Crystal record: VRuNiPt (Pmmm)

VRuNiPt was built from VRuFePt (Pmmm) by replacing Fe by Ni.

How was it computed?
The geometry is from r2SCAN (VASP, 500 eV cutoff) under symmetry constraints. Values from the machine-learned potential MACE-MPA-0 follow a separate relaxation.

Computing times, on virtual CPUs of a shared Intel Xeon server
Method | k-points | One run
r2SCAN (VASP) | 11×10×10 | not given
r2SCAN (GPAW) | 11×10×10 | 3.4 min on 8 CPUs
OFR2 (VASP) | 11×10×10 | not given
RPA@PBEsol (VASP) | n/a | not given
MACE-MPA-0 | n/a | under 1 s on 1 CPU
One run is the wall time to compute the 4-atom cell from scratch, at fixed geometry with those k-points, plus any analysis of its bands, orbitals and charges, which differs between methods. The RPA's time for a cell covers about twenty starts of its program, on the primitive cell and several k-meshes, which count as one run.

The properties listed below are for a state with no moment on Ni. The Fermi velocity is from interpolated bands, which at times puts it 10 to 20% too low. The density of states is a broadened average over interpolated bands, and can be 20% or more from the value at the Fermi level itself.

Where are the atoms?
The crystal is orthorhombic, Pmmm (No. 47), with a = 3.559 Å, b = 3.726 Å, c = 3.924 Å. Its sites are V 1a (0, 0, 0); Ni 1g (0, 1/2, 1/2); Ru 1f (1/2, 1/2, 0); Pt 1d (1/2, 0, 1/2).

What is known of its stability?
At 0 K, MACE-MPA-0 finds no imaginary vibration in a supercell of 32 atoms. The RPA's numerical error is about 5 meV per atom in a crystal with a clear gap and 15 in one without (40 in a magnetic metal), or at times three times that, so it doesn't resolve smaller differences. Its formation energies count from magnetic elements whose own energies can be 0.1 to 0.2 eV per atom off. In RPA@PBEsol (VASP), at the r2SCAN geometry and so with some strain energy, this crystal's formation energy from the elements is −0.333 eV/atom.

What does the calculation predict?
Property | Method and value
Formation energy (eV/atom) | r2SCAN gives −0.330, MACE-MPA-0 gives −0.320
Volume per atom (Å³) | r2SCAN gives 13.01, MACE-MPA-0 gives 13.32
Bulk modulus (GPa) | MACE-MPA-0 gives 246
Density of states at E_F (states/eV per atom) | r2SCAN gives 0.94
Mean Fermi velocity (10⁵ m/s) | r2SCAN gives 2.8

It has no band gap in r2SCAN, and the states at the Fermi level are mainly Ni d, Ru d and V d.